Tetragonal BaHfO2S from first principles

This crystal was built from BaHfO2Te (I4mm; itself made from La2O2Te by substitution) by replacing Te by S.

The geometry is from PBE (GPAW, 800 eV cutoff) under symmetry constraints. Single-point runs followed with the hybrid HSE06@PBE (GPAW). Values from the machine-learned potential MACE-MPA-0 and LAK (VASP) follow a separate relaxation.

Computing times, on virtual CPUs of a shared server
Method | k-points | One run
PBE (GPAW) | 7×7×7 | 2.8 min on 2 CPUs
LAK (VASP) | 7×7×7 | not given
HSE06@PBE (GPAW) | 4×4×4 | 5.7 min on 2 CPUs
MACE-MPA-0 | n/a | under 1 s on 1 CPU
One run is the wall time to compute the 5-atom cell from scratch, at fixed geometry with those k-points, plus any analysis of its bands, orbitals and charges, which differs between methods.

A machine-learned potential finds that this structure, once disturbed, distorts and gains at least 263 meV per atom. The formation energy's elemental references include the S8 molecule. In PBE, the conduction edge lies off the points of symmetry and was only roughly located, which at times puts the electron mass 10% or more off. In PBE, the valence edge lies off the points of symmetry and was only roughly located, which at times puts the hole mass 10% or more off.

Tetragonal, I4mm (No. 107), with a = 3.742 Å, c = 13.016 Å
O 4b (0, 1/2, 0.2736)
S 2a (0, 0, 0.9782)
Ba 2a (0, 0, 0.6335)
Hf 2a (0, 0, 0.3411)

Ba has 4 O at 2.61 and 4 S at 3.33 Å; Hf has 4 O at 2.07 and 4 S at 3.19 Å.

At 0 K, PBE in the program VASP finds it unstable, with imaginary vibration at the zone centre (down to 65i cm⁻¹).

Property | Method and value
Band gap (eV) | PBE gives 1.84, HSE06@PBE gives 2.95, LAK gives 2.22
Formation energy (eV/atom) | PBE gives −2.517, MACE-MPA-0 gives −2.617, LAK gives −2.855
Volume per atom (Å³) | PBE gives 18.22, MACE-MPA-0 gives 18.61, LAK gives 18.38
Harmonic-mean electron mass (m_e) | PBE gives 1.155
Harmonic-mean hole mass (m_e) | PBE gives 0.78
Highest TO phonon at Γ (cm⁻¹) | MACE-MPA-0 gives 541

In PBE the gap is indirect; the valence edge is mainly S p; the conduction edge is mainly Hf d. In VASP, PBE gives a harmonic-mean electron mass of 1.027 m_e.